Relaxed structures from a DFT study of Ti on Li's site in LiTaO3 (R3c)

They can include metastable forms and reference structures, such as a clean host or a free molecule. Learned potentials proposed many of the starting structures, and made any amorphous part.

A periodic cell (Li15O48Ta16Ti, charge +2, atomic moments summing to 0.9 μB), relaxed in r2SCAN:
80
Lattice="5.1374 -8.8982 0 -5.1374 -8.8982 0 -5.1374 -2.9661 -9.201" pbc="T T T"
Li -5.16 -11.808 -9.175
Li -7.654 -7.414 -9.165
Li -2.606 -7.449 -9.17
Ta -7.739 -10.361 -8.456
Ta -2.567 -10.407 -8.453
Ta -5.118 -5.908 -8.454
Ta -5.141 -14.826 -8.446
O -4.145 -16.15 -7.48
O -6.782 -15.018 -7.478
O -1.644 -15.031 -7.525
O -4.484 -13.302 -7.482
O -6.703 -11.689 -7.529
O -4.223 -10.583 -7.503
O -7.061 -8.839 -7.508
O -1.929 -8.849 -7.526
O -4.131 -7.248 -7.506
O -4.473 -4.428 -7.451
O -4.192 -19.445 -7.445
O -1.61 -11.694 -7.441
Li -5.138 -8.885 -7.106
Li -2.545 -13.353 -6.868
Li -0.027 -8.912 -6.877
Li -2.573 -4.414 -6.866
Ta -2.592 -16.308 -6.193
Ta -5.128 -11.88 -6.198
Ta -0.003 -11.862 -6.213
Ta -2.551 -7.395 -6.197
O -3.534 -17.611 -5.174
O -3.213 -14.764 -5.22
O -6.151 -13.19 -5.222
O -1.023 -13.155 -5.196
O -3.525 -12.043 -5.175
O -5.833 -10.343 -5.19
O -0.607 -10.317 -5.201
O -3.536 -8.768 -5.19
O -6.045 -7.571 -5.19
O -0.915 -7.614 -5.21
O -3.219 -5.919 -5.179
O -3.505 -3.196 -5.193
Li -0.005 -14.74 -4.643
Li -2.486 -10.414 -4.646
Li 2.495 -10.417 -4.64
Li -0.002 -5.927 -4.529
Ta -5.138 -8.9 -4.073
Ta -2.586 -13.375 -3.898
Ta -0.024 -8.866 -3.896
Ta -2.534 -4.44 -3.903
O -1.562 -14.653 -2.897
O -4.212 -13.559 -2.906
O 0.919 -13.556 -2.915
O -1.93 -11.802 -2.923
O 1.015 -10.21 -2.915
O -1.637 -9.104 -2.893
O 0.633 -7.354 -2.911
O -1.556 -5.754 -2.909
O -1.934 -2.914 -2.899
O -1.569 -17.969 -2.772
O -4.197 -10.168 -2.781
O -4.508 -7.441 -2.774
Li 0.002 -11.848 -2.408
Li -2.505 -7.385 -2.275
Li 2.515 -7.367 -2.276
Li -0.021 -3.018 -2.281
Ta 0.028 -14.705 -1.607
Ta -2.486 -10.465 -1.607
Ta 2.457 -10.415 -1.6
Ta -0.005 -5.928 -1.562
Ti -5.138 -8.88 -1.398
O -0.954 -16.206 -0.631
O -0.687 -13.278 -0.581
O -3.542 -11.69 -0.58
O 1.565 -11.74 -0.583
O -0.893 -10.561 -0.58
O -3.295 -8.862 -0.64
O 1.921 -8.87 -0.585
O -1.046 -7.239 -0.621
O 1.651 -6.169 -0.61
O -3.52 -6.111 -0.579
O -0.617 -4.366 -0.62
O -0.899 -1.604 -0.634

A periodic cell (Li15O48Ta16Ti, charge +3), relaxed in HSE06:
80
Lattice="5.1374 -8.8982 0 -5.1374 -8.8982 0 -5.1374 -2.9661 -9.201" pbc="T T T"
Li -7.655 -16.287 -9.182
Li -2.615 -16.286 -9.185
Li -5.129 -11.918 -9.188
Ti 0.008 -11.869 -9.044
Ta -5.138 -14.829 -8.457
Ta -7.605 -10.346 -8.486
Ta -2.646 -10.314 -8.484
Ta -5.157 -6.039 -8.489
O -4.239 -19.58 -7.622
O -1.472 -11.679 -7.617
O -4.559 -4.329 -7.625
O -4.12 -16.136 -7.513
O -6.777 -15.051 -7.516
O -1.641 -15.051 -7.519
O -4.508 -13.289 -7.521
O -6.693 -11.69 -7.514
O -4.19 -10.589 -7.491
O -7.074 -8.867 -7.492
O -1.934 -8.842 -7.526
O -4.141 -7.233 -7.491
Li -5.133 -17.791 -6.934
Li -7.705 -13.349 -6.936
Li -2.571 -13.349 -6.934
Li -5.134 -8.899 -6.767
Ta -2.587 -16.315 -6.157
Ta -5.125 -11.885 -6.156
Ta -2.557 -7.399 -6.157
Ta 0 -11.866 -6.073
O -3.598 -17.629 -5.217
O -3.204 -14.788 -5.192
O -6.133 -13.176 -5.186
O -0.986 -13.2 -5.202
O -3.481 -12.098 -5.212
O -5.744 -10.337 -5.229
O -0.657 -10.338 -5.207
O -3.577 -8.706 -5.224
O -6.08 -7.641 -5.222
O -0.931 -7.622 -5.187
O -3.187 -5.86 -5.22
O -3.486 -3.155 -5.204
Li -5.136 -14.829 -4.618
Li -2.622 -10.373 -4.612
Li -7.666 -10.34 -4.614
Li -5.113 -5.983 -4.61
Ta -2.581 -13.396 -3.88
Ta -5.138 -8.899 -3.878
Ta -0.032 -8.867 -3.881
Ta -2.526 -4.437 -3.879
O -1.643 -18.021 -2.933
O -1.568 -14.663 -2.874
O -4.207 -13.568 -2.901
O 0.947 -13.556 -2.898
O -1.935 -11.835 -2.902
O -4.117 -10.205 -2.929
O 0.993 -10.199 -2.896
O -1.637 -9.104 -2.876
O -4.51 -7.357 -2.933
O 0.627 -7.366 -2.902
O -1.556 -5.754 -2.898
O -1.926 -2.92 -2.882
Li -2.562 -16.337 -2.335
Li 0.002 -11.867 -2.251
Li -5.121 -11.849 -2.343
Li -2.589 -7.407 -2.344
Ta 0.068 -14.776 -1.628
Ta -2.549 -10.473 -1.635
Ta 2.487 -10.354 -1.632
Ta 0.004 -5.936 -1.618
O -0.872 -16.283 -0.577
O -0.605 -13.319 -0.61
O -3.595 -11.693 -0.617
O 1.573 -11.66 -0.604
O -0.959 -10.603 -0.604
O -3.388 -8.89 -0.582
O 1.956 -8.825 -0.625
O -1.009 -7.264 -0.623
O -3.481 -6.164 -0.618
O 1.659 -6.141 -0.621
O -0.644 -4.387 -0.627
O -0.87 -1.518 -0.578

A periodic cell (Li15O48Ta16Ti, charge +2, net moment 1 μB), relaxed in HSE06:
80
Lattice="5.1374 -8.8982 0 -5.1374 -8.8982 0 -5.1374 -2.9661 -9.201" pbc="T T T"
Li -7.673 -16.275 -9.175
Li -2.616 -16.294 -9.171
Li -5.122 -11.903 -9.176
Ti -0.007 -11.858 -8.985
Ta -5.143 -14.824 -8.454
Ta -7.611 -10.344 -8.484
Ta -2.653 -10.309 -8.48
Ta -5.159 -6.034 -8.484
O -4.219 -19.532 -7.586
O -1.532 -11.669 -7.574
O -4.541 -4.37 -7.588
O -4.124 -16.129 -7.505
O -6.781 -15.049 -7.508
O -1.641 -15.046 -7.504
O -4.516 -13.285 -7.511
O -6.7 -11.682 -7.5
O -4.218 -10.577 -7.494
O -7.065 -8.85 -7.495
O -1.941 -8.842 -7.508
O -4.142 -7.25 -7.491
Li -5.13 -17.779 -6.897
Li -2.59 -13.345 -6.895
Li -2.568 -4.454 -6.896
Li -5.14 -8.894 -6.779
Ta -2.582 -16.306 -6.15
Ta -5.138 -11.872 -6.15
Ta -0.007 -11.862 -6.097
Ta -2.562 -7.404 -6.15
O -3.594 -17.624 -5.214
O -3.203 -14.774 -5.197
O -6.148 -13.17 -5.193
O -0.994 -13.182 -5.199
O -3.492 -12.084 -5.21
O -5.756 -10.331 -5.209
O -0.649 -10.337 -5.203
O -3.58 -8.706 -5.205
O -6.083 -7.631 -5.202
O -0.931 -7.626 -5.19
O -3.196 -5.864 -5.218
O -3.501 -3.158 -5.204
Li -2.548 -19.244 -4.587
Li -5.14 -14.821 -4.614
Li -2.607 -10.372 -4.578
Li -5.119 -5.961 -4.581
Ta -2.578 -13.365 -3.866
Ta -5.142 -8.893 -3.86
Ta -0.018 -8.879 -3.868
Ta -2.555 -4.438 -3.869
O -1.643 -18.016 -2.913
O -1.576 -14.648 -2.88
O -4.217 -13.555 -2.902
O 0.934 -13.555 -2.905
O -1.944 -11.818 -2.905
O -4.124 -10.197 -2.911
O 0.999 -10.196 -2.899
O -1.633 -9.103 -2.886
O -4.516 -7.353 -2.917
O 0.634 -7.361 -2.9
O -1.565 -5.757 -2.9
O -1.937 -2.922 -2.888
Li -2.561 -16.328 -2.313
Li -0.006 -11.858 -2.255
Li -5.125 -11.842 -2.321
Li -2.59 -7.404 -2.321
Ta 0.033 -14.79 -1.595
Ta -2.559 -10.422 -1.595
Ta 2.519 -10.368 -1.596
Ta -0.002 -5.929 -1.618
O -0.944 -16.188 -0.584
O -0.618 -13.3 -0.606
O -3.595 -11.685 -0.611
O 1.561 -11.669 -0.6
O -0.947 -10.597 -0.6
O -3.285 -8.871 -0.591
O 1.951 -8.829 -0.616
O -1.001 -7.253 -0.617
O -3.494 -6.153 -0.61
O 1.64 -6.125 -0.611
O -0.652 -4.399 -0.617
O -0.916 -1.61 -0.58

A periodic cell (Li15O48Ta16Ti, charge +1, net moment 2 μB), relaxed in HSE06:
80
Lattice="5.1374 -8.8982 0 -5.1374 -8.8982 0 -5.1374 -2.9661 -9.201" pbc="T T T"
Li -7.684 -16.292 -9.184
Li -2.592 -16.311 -9.189
Li -5.132 -11.893 -9.19
Ti 0.07 -11.867 -8.949
Ta -5.139 -14.829 -8.477
Ta -7.65 -10.364 -8.488
Ta -2.628 -10.339 -8.492
Ta -5.147 -5.992 -8.505
O -1.552 -11.691 -7.558
O -4.19 -19.458 -7.494
O -4.123 -16.129 -7.52
O -6.774 -15.052 -7.521
O -1.629 -15.038 -7.517
O -4.515 -13.291 -7.527
O -6.71 -11.695 -7.51
O -4.211 -10.588 -7.509
O -1.934 -8.855 -7.521
O -7.059 -8.838 -7.515
O -4.131 -7.251 -7.512
O -4.498 -4.404 -7.531
Li -5.136 -17.764 -6.882
Li -2.583 -13.353 -6.898
Li -2.553 -4.467 -6.876
Li -5.138 -8.895 -6.826
Ta -2.562 -16.321 -6.185
Ta -5.14 -11.873 -6.17
Ta -2.571 -7.415 -6.176
Ta 0.003 -11.849 -6.124
O -3.582 -17.615 -5.222
O -3.196 -14.78 -5.22
O -6.142 -13.178 -5.208
O -0.997 -13.178 -5.207
O -3.5 -12.084 -5.222
O -5.76 -10.335 -5.226
O -0.655 -10.333 -5.198
O -3.577 -8.719 -5.217
O -6.071 -7.633 -5.216
O -0.931 -7.629 -5.214
O -3.19 -5.879 -5.225
O -3.495 -3.167 -5.196
Li -2.554 -19.253 -4.591
Li -5.133 -14.834 -4.617
Li -2.596 -10.381 -4.59
Li -5.122 -5.949 -4.594
Ta -2.573 -13.373 -3.896
Ta -5.14 -8.898 -3.877
Ta -0.013 -8.891 -3.886
Ta -2.56 -4.446 -3.877
O -1.642 -18.021 -2.93
O -1.573 -14.658 -2.901
O -4.205 -13.558 -2.918
O 0.935 -13.568 -2.914
O -1.936 -11.82 -2.928
O -4.128 -10.207 -2.922
O 1.002 -10.202 -2.918
O -1.633 -9.106 -2.909
O -4.514 -7.366 -2.926
O 0.633 -7.367 -2.916
O -1.565 -5.763 -2.906
O -1.934 -2.93 -2.906
Li -2.567 -16.33 -2.317
Li -5.13 -11.859 -2.319
Li 0.003 -11.866 -2.285
Li -2.583 -7.419 -2.314
Ta 0.012 -14.808 -1.598
Ta -2.548 -10.429 -1.621
Ta 2.535 -10.378 -1.6
Ta 0.002 -5.937 -1.61
O -0.96 -16.177 -0.609
O -0.628 -13.304 -0.619
O -3.577 -11.695 -0.624
O 1.557 -11.685 -0.62
O -0.938 -10.602 -0.619
O -3.193 -8.843 -0.645
O 1.944 -8.842 -0.627
O -0.977 -7.234 -0.6
O -3.503 -6.161 -0.617
O 1.652 -6.138 -0.624
O -0.632 -4.413 -0.621
O -0.942 -1.688 -0.615

A periodic cell (Li15O48Ta16Ti, net moment 1 μB), relaxed in HSE06:
80
Lattice="5.1374 -8.8982 0 -5.1374 -8.8982 0 -5.1374 -2.9661 -9.201" pbc="T T T"
Li -7.698 -16.291 -9.185
Li -2.579 -16.317 -9.175
Li -5.147 -11.867 -9.184
Ti 0.099 -11.822 -8.812
Ta -5.143 -14.821 -8.469
Ta -7.697 -10.388 -8.496
Ta -2.631 -10.342 -8.48
Ta -5.144 -5.974 -8.498
O -4.134 -16.117 -7.508
O -6.778 -15.048 -7.511
O -1.629 -15.02 -7.505
O -4.52 -13.285 -7.519
O -6.727 -11.699 -7.501
O -1.611 -11.7 -7.514
O -4.235 -10.577 -7.504
O -1.932 -8.859 -7.502
O -7.072 -8.816 -7.5
O -4.131 -7.258 -7.506
O -4.47 -4.44 -7.478
O -4.183 -19.388 -7.405
Li -2.595 -13.358 -6.858
Li -5.156 -8.892 -6.844
Li -0.006 -8.836 -6.834
Li -2.546 -4.465 -6.839
Ta -2.548 -16.331 -6.193
Ta -5.152 -11.861 -6.167
Ta 0.001 -11.83 -6.173
Ta -2.581 -7.414 -6.167
O -3.582 -17.597 -5.197
O -3.211 -14.783 -5.216
O -6.144 -13.176 -5.203
O -1.024 -13.182 -5.172
O -3.522 -12.076 -5.21
O -5.776 -10.326 -5.213
O -0.672 -10.312 -5.153
O -3.58 -8.722 -5.204
O -6.066 -7.622 -5.199
O -0.938 -7.613 -5.205
O -3.195 -5.886 -5.206
O -3.479 -3.173 -5.17
Li -2.572 -19.25 -4.588
Li -5.133 -14.825 -4.596
Li -2.592 -10.388 -4.573
Li -5.128 -5.927 -4.585
Ta -2.551 -13.38 -3.915
Ta -5.143 -8.892 -3.864
Ta -0.026 -8.91 -3.891
Ta -2.577 -4.418 -3.881
O -1.644 -18.012 -2.916
O -1.583 -14.671 -2.877
O -4.202 -13.56 -2.912
O 0.929 -13.572 -2.897
O -1.95 -11.82 -2.911
O -4.138 -10.212 -2.919
O 1.011 -10.193 -2.896
O -1.647 -9.096 -2.891
O -4.512 -7.365 -2.912
O 0.616 -7.372 -2.893
O -1.569 -5.746 -2.899
O -1.926 -2.924 -2.877
Li -5.116 -11.872 -2.313
Li -0.003 -11.858 -2.295
Li -2.576 -7.401 -2.305
Li 2.542 -7.431 -2.309
Ta 0 -14.812 -1.586
Ta -2.554 -10.419 -1.617
Ta 2.549 -10.373 -1.578
Ta -0.005 -5.933 -1.615
O -0.95 -16.188 -0.58
O -0.636 -13.302 -0.607
O -3.581 -11.69 -0.611
O 1.564 -11.682 -0.603
O -0.941 -10.596 -0.612
O -3.204 -8.845 -0.65
O 1.939 -8.836 -0.617
O -0.982 -7.208 -0.585
O -3.512 -6.146 -0.608
O 1.65 -6.139 -0.61
O -0.632 -4.395 -0.61
O -0.928 -1.633 -0.581

A periodic cell (Li15O48Ta16Ti, charge -1), relaxed in HSE06:
80
Lattice="5.1374 -8.8982 0 -5.1374 -8.8982 0 -5.1374 -2.9661 -9.201" pbc="T T T"
Li -7.678 -7.426 -9.189
Li -2.577 -7.432 -9.185
Ti -4.967 -3.053 -8.798
Ta -5.112 -5.836 -8.57
Ta -5.142 -14.828 -8.494
Ta -7.763 -10.471 -8.513
Ta -2.606 -10.376 -8.494
O -1.571 -11.769 -7.571
O -4.129 -16.113 -7.535
O -6.759 -15.047 -7.517
O -1.614 -15.012 -7.542
O -4.514 -13.29 -7.54
O -6.722 -11.73 -7.516
O -4.208 -10.592 -7.513
O -7.109 -8.852 -7.487
O -1.929 -8.888 -7.511
O -4.085 -7.237 -7.516
O -4.278 -19.363 -7.416
O -4.416 -4.423 -7.359
Li -2.578 -13.374 -6.863
Li -5.161 -8.873 -6.943
Li -0.019 -8.819 -6.846
Li -2.517 -4.48 -6.799
Ta -2.515 -16.339 -6.259
Ta -5.152 -11.876 -6.181
Ta -2.632 -7.419 -6.217
Ta 0.035 -11.83 -6.145
O -3.583 -17.577 -5.216
O -3.203 -14.786 -5.237
O -6.144 -13.187 -5.214
O -1.026 -13.17 -5.181
O -3.523 -12.086 -5.225
O -5.781 -10.34 -5.236
O -0.684 -10.316 -5.169
O -3.58 -8.739 -5.214
O -6.049 -7.622 -5.227
O -0.945 -7.618 -5.231
O -3.187 -5.889 -5.203
O -3.467 -3.151 -5.148
Li -2.58 -19.234 -4.603
Li -2.579 -10.4 -4.585
Li -5.134 -5.921 -4.608
Li 0.008 -5.949 -4.599
Ta -2.574 -13.413 -3.924
Ta -5.147 -8.903 -3.899
Ta -0.031 -8.877 -3.937
Ta -2.576 -4.443 -3.871
O -1.661 -18.003 -2.958
O -1.576 -14.691 -2.89
O -4.207 -13.581 -2.927
O 0.926 -13.585 -2.902
O -1.948 -11.842 -2.942
O -4.153 -10.234 -2.945
O 1.003 -10.205 -2.944
O -1.648 -9.129 -2.922
O -4.511 -7.385 -2.925
O 0.606 -7.379 -2.909
O -1.571 -5.76 -2.895
O -1.931 -2.936 -2.905
Li -0.006 -11.869 -2.332
Li -2.57 -7.438 -2.304
Li 2.513 -7.429 -2.33
Li -0.015 -2.99 -2.303
Ta -2.567 -10.449 -1.654
Ta 0.001 -14.851 -1.579
Ta 2.517 -10.361 -1.628
Ta -0.023 -5.941 -1.578
O -3.545 -11.792 -0.664
O -3.223 -8.87 -0.722
O -0.933 -1.663 -0.71
O -0.905 -16.239 -0.558
O -0.636 -13.331 -0.613
O 1.557 -11.683 -0.635
O -0.953 -10.606 -0.633
O 1.916 -8.844 -0.637
O -0.988 -7.239 -0.591
O -3.502 -6.163 -0.631
O 1.681 -6.183 -0.63
O -0.616 -4.428 -0.609
Li -0.031 -8.911 0

A periodic cell (Li15O48Ta16Ti, charge +1), relaxed in HSE06:
80
Lattice="5.1374 -8.8982 0 -5.1374 -8.8982 0 -5.1374 -2.9661 -9.201" pbc="T T T"
Li -7.682 -16.287 -9.186
Li -2.602 -16.295 -9.18
Li -5.128 -11.89 -9.184
Ti -0.003 -11.861 -8.758
Ta -5.142 -14.825 -8.463
Ta -7.599 -10.333 -8.5
Ta -2.668 -10.301 -8.501
Ta -5.161 -6.047 -8.503
O -4.178 -19.431 -7.543
O -4.122 -16.126 -7.509
O -6.78 -15.054 -7.513
O -1.638 -15.041 -7.508
O -4.52 -13.285 -7.516
O -6.706 -11.679 -7.503
O -1.631 -11.681 -7.535
O -4.245 -10.565 -7.51
O -7.039 -8.831 -7.509
O -1.938 -8.849 -7.512
O -4.139 -7.28 -7.506
O -4.474 -4.461 -7.54
Li -2.609 -13.363 -6.865
Li -0.001 -8.855 -6.864
Li -2.539 -4.461 -6.863
Li -5.139 -8.894 -6.793
Ta -2.574 -16.307 -6.156
Ta -5.14 -11.865 -6.155
Ta -0.004 -11.862 -6.219
Ta -2.569 -7.411 -6.155
O -3.58 -17.616 -5.211
O -3.208 -14.777 -5.21
O -6.142 -13.171 -5.205
O -1.018 -13.184 -5.199
O -3.503 -12.074 -5.209
O -5.764 -10.327 -5.207
O -0.639 -10.315 -5.201
O -3.579 -8.716 -5.203
O -6.074 -7.624 -5.199
O -0.935 -7.621 -5.202
O -3.197 -5.877 -5.216
O -3.482 -3.174 -5.204
Li -2.564 -19.257 -4.589
Li -5.141 -14.82 -4.612
Li -2.585 -10.379 -4.58
Li -5.121 -5.939 -4.583
Ta -2.53 -13.354 -3.891
Ta -5.143 -8.893 -3.858
Ta -0.033 -8.923 -3.893
Ta -2.589 -4.401 -3.892
O -1.643 -18.011 -2.911
O -1.575 -14.659 -2.875
O -4.204 -13.562 -2.922
O 0.93 -13.567 -2.9
O -1.951 -11.812 -2.896
O -4.129 -10.198 -2.906
O 1.009 -10.193 -2.892
O -1.646 -9.101 -2.88
O -4.512 -7.357 -2.914
O 0.624 -7.369 -2.921
O -1.566 -5.743 -2.922
O -1.929 -2.915 -2.882
Li -5.112 -11.859 -2.325
Li -0.006 -11.859 -2.27
Li -2.582 -7.384 -2.325
Li 2.556 -7.433 -2.317
Ta -0.004 -5.928 -1.675
Ta 0.017 -14.817 -1.576
Ta -2.573 -10.4 -1.579
Ta 2.546 -10.368 -1.578
O -0.938 -16.199 -0.559
O -0.62 -13.303 -0.605
O -3.594 -11.695 -0.621
O 1.563 -11.67 -0.6
O -0.95 -10.593 -0.599
O -3.294 -8.878 -0.552
O 1.94 -8.827 -0.624
O -1.006 -7.247 -0.64
O -3.488 -6.145 -0.62
O 1.635 -6.129 -0.631
O -0.645 -4.402 -0.637
O -0.916 -1.601 -0.551

A periodic cell (Li15O48Ta16Ti, charge -1, net moment 2 μB), relaxed in HSE06:
80
Lattice="5.1374 -8.8982 0 -5.1374 -8.8982 0 -5.1374 -2.9661 -9.201" pbc="T T T"
Li -2.569 -16.313 -9.179
Li -5.137 -11.845 -9.181
Ti -0.06 -11.93 -8.815
Ta -5.151 -14.826 -8.483
Ta -7.682 -10.386 -8.517
Ta -2.594 -10.359 -8.515
Ta -5.147 -5.958 -8.521
O -4.257 -19.434 -7.529
O -4.138 -16.124 -7.524
O -6.782 -15.056 -7.527
O -1.651 -15.015 -7.517
O -4.516 -13.3 -7.524
O -6.717 -11.7 -7.515
O -1.634 -11.707 -7.456
O -4.242 -10.597 -7.532
O -7.115 -8.861 -7.464
O -1.919 -8.872 -7.515
O -4.128 -7.288 -7.515
O -4.443 -4.478 -7.436
Li -5.155 -8.906 -6.907
Li 0.006 -8.869 -6.861
Li -2.534 -4.463 -6.854
Li -2.608 -13.369 -6.829
Ta -2.544 -16.304 -6.209
Ta 0.008 -11.886 -6.192
Ta -5.137 -11.849 -6.19
Ta -2.607 -7.429 -6.203
O -3.59 -17.585 -5.189
O -3.234 -14.777 -5.206
O -6.137 -13.183 -5.227
O -1.02 -13.196 -5.164
O -3.517 -12.074 -5.215
O -5.779 -10.33 -5.222
O -0.646 -10.33 -5.166
O -3.578 -8.739 -5.213
O -6.061 -7.615 -5.212
O -0.945 -7.622 -5.226
O -3.193 -5.895 -5.222
O -3.449 -3.159 -5.184
Li -2.582 -19.24 -4.623
Li -2.566 -10.397 -4.582
Li -5.123 -5.926 -4.595
Li -0.012 -5.933 -4.593
Ta -2.565 -13.387 -3.911
Ta -5.148 -8.891 -3.882
Ta -0.03 -8.902 -3.94
Ta -2.57 -4.42 -3.912
O -1.651 -18.007 -2.932
O -1.583 -14.679 -2.892
O -4.226 -13.553 -2.902
O 0.922 -13.567 -2.93
O -1.984 -11.833 -2.888
O -4.148 -10.201 -2.919
O 1.005 -10.208 -2.913
O -1.661 -9.099 -2.896
O -4.507 -7.363 -2.931
O 0.596 -7.386 -2.883
O -1.577 -5.752 -2.92
O -1.918 -2.929 -2.895
Li -5.125 -11.861 -2.289
Li -0.032 -11.865 -2.334
Li -2.561 -7.394 -2.313
Li 2.537 -7.422 -2.31
Ta 0.011 -14.808 -1.603
Ta -2.554 -10.388 -1.62
Ta 2.512 -10.388 -1.624
Ta -0.002 -5.928 -1.633
O -0.923 -1.673 -0.652
O -0.985 -16.16 -0.628
O -0.639 -13.298 -0.627
O -3.597 -11.678 -0.602
O 1.554 -11.694 -0.622
O -0.94 -10.583 -0.612
O -3.284 -8.87 -0.585
O 1.94 -8.856 -0.62
O -1.021 -7.225 -0.589
O -3.503 -6.141 -0.626
O 1.634 -6.145 -0.618
O -0.651 -4.429 -0.593
Li 2.547 -4.431 -0.014

A periodic cell (Li15O48Ta16Ti, charge +3), relaxed in DD-RSH-CAM:
80
Lattice="5.1374 -8.8982 0 -5.1374 -8.8982 0 -5.1374 -2.9661 -9.201" pbc="T T T"
Li -7.652 -16.286 -9.191
Li -2.617 -16.285 -9.195
Li -5.13 -11.921 -9.197
Ti 0.007 -11.868 -9.035
Ta -5.138 -14.829 -8.461
Ta -7.599 -10.342 -8.486
Ta -2.652 -10.311 -8.484
Ta -5.156 -6.046 -8.488
O -4.231 -19.593 -7.624
O -1.463 -11.665 -7.619
O -4.575 -4.329 -7.627
O -4.112 -16.117 -7.509
O -6.765 -15.068 -7.512
O -1.631 -15.065 -7.518
O -4.529 -13.292 -7.516
O -6.685 -11.674 -7.513
O -4.174 -10.609 -7.485
O -7.099 -8.871 -7.486
O -1.952 -8.843 -7.524
O -4.131 -7.21 -7.485
Li -5.136 -17.785 -6.945
Li -7.698 -13.35 -6.946
Li -2.575 -13.354 -6.945
Li -5.134 -8.9 -6.773
Ta -2.585 -16.316 -6.157
Ta -5.125 -11.883 -6.156
Ta -2.559 -7.399 -6.156
Ta 0.001 -11.866 -6.07
O -3.607 -17.61 -5.21
O -3.185 -14.791 -5.187
O -6.14 -13.158 -5.182
O -0.992 -13.182 -5.199
O -3.493 -12.115 -5.206
O -5.728 -10.338 -5.227
O -0.639 -10.341 -5.204
O -3.584 -8.691 -5.223
O -6.089 -7.655 -5.22
O -0.943 -7.637 -5.182
O -3.167 -5.861 -5.214
O -3.497 -3.168 -5.2
Li -5.137 -14.829 -4.631
Li -2.625 -10.375 -4.622
Li -7.666 -10.337 -4.625
Li -5.111 -5.985 -4.62
Ta -2.578 -13.398 -3.877
Ta -5.138 -8.898 -3.887
Ta -0.035 -8.868 -3.877
Ta -2.525 -4.434 -3.875
O -1.633 -18.033 -2.932
O -1.561 -14.65 -2.871
O -4.196 -13.586 -2.897
O 0.96 -13.573 -2.893
O -1.957 -11.837 -2.897
O -4.111 -10.191 -2.928
O 1.002 -10.178 -2.892
O -1.63 -9.117 -2.873
O -4.525 -7.36 -2.933
O 0.606 -7.365 -2.898
O -1.545 -5.736 -2.895
O -1.94 -2.92 -2.878
Li -2.564 -16.338 -2.352
Li -5.12 -11.852 -2.36
Li -2.588 -7.405 -2.361
Li 0.002 -11.867 -2.259
Ta 0.07 -14.776 -1.628
Ta -2.549 -10.473 -1.634
Ta 2.487 -10.353 -1.631
Ta 0.003 -5.936 -1.615
O -0.871 -16.274 -0.569
O -0.587 -13.323 -0.605
O -3.604 -11.68 -0.618
O 1.568 -11.642 -0.6
O -0.971 -10.617 -0.6
O -3.383 -8.896 -0.573
O 1.97 -8.825 -0.626
O -1.018 -7.25 -0.621
O -3.488 -6.177 -0.619
O 1.651 -6.157 -0.62
O -0.627 -4.386 -0.626
O -0.878 -1.52 -0.57

A periodic cell (Li15O48Ta16Ti, charge +2, net moment 1 μB), relaxed in DD-RSH-CAM:
80
Lattice="5.1374 -8.8982 0 -5.1374 -8.8982 0 -5.1374 -2.9661 -9.201" pbc="T T T"
Li -7.67 -16.275 -9.185
Li -2.617 -16.293 -9.18
Li -5.122 -11.906 -9.186
Ti -0.023 -11.86 -8.999
Ta -5.144 -14.824 -8.455
Ta -7.609 -10.347 -8.488
Ta -2.656 -10.306 -8.477
Ta -5.159 -6.04 -8.48
O -4.215 -19.56 -7.602
O -1.531 -11.646 -7.571
O -4.566 -4.37 -7.596
O -4.117 -16.113 -7.502
O -6.771 -15.065 -7.504
O -1.634 -15.064 -7.502
O -4.535 -13.287 -7.508
O -6.69 -11.668 -7.5
O -4.205 -10.595 -7.488
O -7.093 -8.857 -7.489
O -1.959 -8.84 -7.507
O -4.131 -7.229 -7.482
Li -5.13 -17.781 -6.912
Li -7.705 -13.354 -6.91
Li -2.592 -13.348 -6.907
Li -5.143 -8.895 -6.785
Ta -2.582 -16.307 -6.149
Ta -5.138 -11.871 -6.148
Ta -0.008 -11.864 -6.088
Ta -2.561 -7.407 -6.147
O -3.601 -17.607 -5.209
O -3.185 -14.779 -5.19
O -6.153 -13.153 -5.187
O -1.006 -13.17 -5.197
O -3.504 -12.1 -5.204
O -5.739 -10.331 -5.207
O -0.632 -10.334 -5.203
O -3.588 -8.692 -5.202
O -6.092 -7.647 -5.201
O -0.941 -7.638 -5.184
O -3.176 -5.865 -5.212
O -3.506 -3.174 -5.203
Li -5.14 -14.821 -4.624
Li -2.609 -10.373 -4.586
Li -7.683 -10.344 -4.595
Li -5.118 -5.964 -4.59
Ta -2.578 -13.363 -3.862
Ta -5.141 -8.892 -3.862
Ta -0.018 -8.879 -3.866
Ta -2.553 -4.437 -3.867
O -1.632 -18.029 -2.906
O -1.566 -14.632 -2.878
O -4.207 -13.57 -2.897
O 0.945 -13.568 -2.902
O -1.965 -11.819 -2.9
O -4.117 -10.182 -2.907
O 1.009 -10.178 -2.893
O -1.624 -9.118 -2.886
O -4.533 -7.354 -2.914
O 0.617 -7.362 -2.896
O -1.557 -5.739 -2.895
O -1.952 -2.92 -2.885
Li -2.559 -16.328 -2.322
Li -0.007 -11.856 -2.263
Li -5.124 -11.84 -2.329
Li -2.591 -7.406 -2.333
Ta 0.038 -14.786 -1.595
Ta -2.559 -10.421 -1.592
Ta 2.516 -10.367 -1.595
Ta -0.002 -5.93 -1.613
O -0.946 -16.166 -0.58
O -0.6 -13.3 -0.604
O -3.601 -11.671 -0.607
O 1.555 -11.653 -0.596
O -0.956 -10.61 -0.596
O -3.264 -8.868 -0.602
O 1.969 -8.83 -0.613
O -1.008 -7.238 -0.615
O -3.5 -6.165 -0.609
O 1.631 -6.14 -0.61
O -0.633 -4.398 -0.615
O -0.922 -1.621 -0.574
